Relaxed structures: BaTaS3

One point defect at a time was put into BaTaS3: S vacancy; Ta vacancy. The perfect cell has 30 atoms. Its lattice was held, and the atoms relaxed.

BaTaS3 (P63/mmc), relaxed in PBE (GPAW):
{"group": "P6_3/mmc", "cell": {"a": 6.935, "c": 5.733}, "sites": [["Ba", "2d", "1/3", "2/3", 0.75], ["S", "6h", 0.17, 0.34, 0.25], ["Ta", "2a", 0, 0, 0]]}

A neutral S vacancy in BaTaS3 (P63/mmc), 30-atom cell, relaxed in PBE (GPAW):
{"group": "C2", "cell": {"a": 13.401, "b": 12.013, "c": 8.998, "beta": 98.41}, "sites": [["Ba", "2a", 0, 0.2486, 0], ["Ba", "2b", 0, 0.0686, 0.5], ["Ba", "4c", 0.1715, 0.5834, 0.8549], ["Ba", "4c", 0.1735, 0.756, 0.325], ["S", "2a", 0, 0.7452, 0], ["S", "4c", 0.082, 0.5102, 0.1802], ["S", "4c", 0.0841, 0.8235, 0.6585], ["S", "4c", 0.0871, 0.9967, 0.1671], ["S", "4c", 0.0892, 0.3467, 0.6793], ["S", "4c", 0.1579, 0.0885, 0.8209], ["S", "4c", 0.1638, 0.2427, 0.3341], ["S", "4c", 0.239, 0.5109, 0.503], ["S", "4c", 0.2449, 0.3312, 0.0038], ["Ta", "4c", 0.0844, 0.4017, 0.4162], ["Ta", "4c", 0.0855, 0.913, 0.9115], ["Ta", "4c", 0.2476, 0.9208, 0.7452]]}

A neutral Ta vacancy in BaTaS3 (P63/mmc), 30-atom cell, relaxed in PBE (GPAW):
{"group": "R-3", "cell": {"a": 12.013, "c": 17.2}, "sites": [["Ba", "18f", 0.0036, 0.6746, 0.9163], ["S", "18f", 0.0001, 0.8263, 0.0862], ["S", "18f", 0.0023, 0.1665, 0.2481], ["S", "18f", 0.005, 0.8362, 0.4161], ["Ta", "3b", 0, 0, 0.5], ["Ta", "6c", 0, 0, 0.144], ["Ta", "6c", 0, 0, 0.3259]]}
